Relaxed structures: CdSc2O4

In CdSc2O4, a fraction x of the Cd atoms was replaced by Zn. Every composition used one cell of 14 atoms with 2 of these sites, and the atoms and the lattice relaxed.

ZnSc2O4 (R3m), relaxed in PBEsol (VASP):
{"group": "R3m", "cell": {"a": 6.227, "c": 14.742}, "sites": [["O", "3a", 0, 0, 0.2573], ["O", "3a", 0, 0, 0.7414], ["O", "9b", 0.0172, 0.5086, 0.2551], ["O", "9b", 0.1765, 0.353, 0.0796], ["Sc", "3a", 0, 0, 0.121], ["Sc", "9b", 0.1684, 0.3369, 0.3325], ["Zn", "3a", 0, 0, 0.5012], ["Zn", "3a", 0, 0, 0.8776]]}
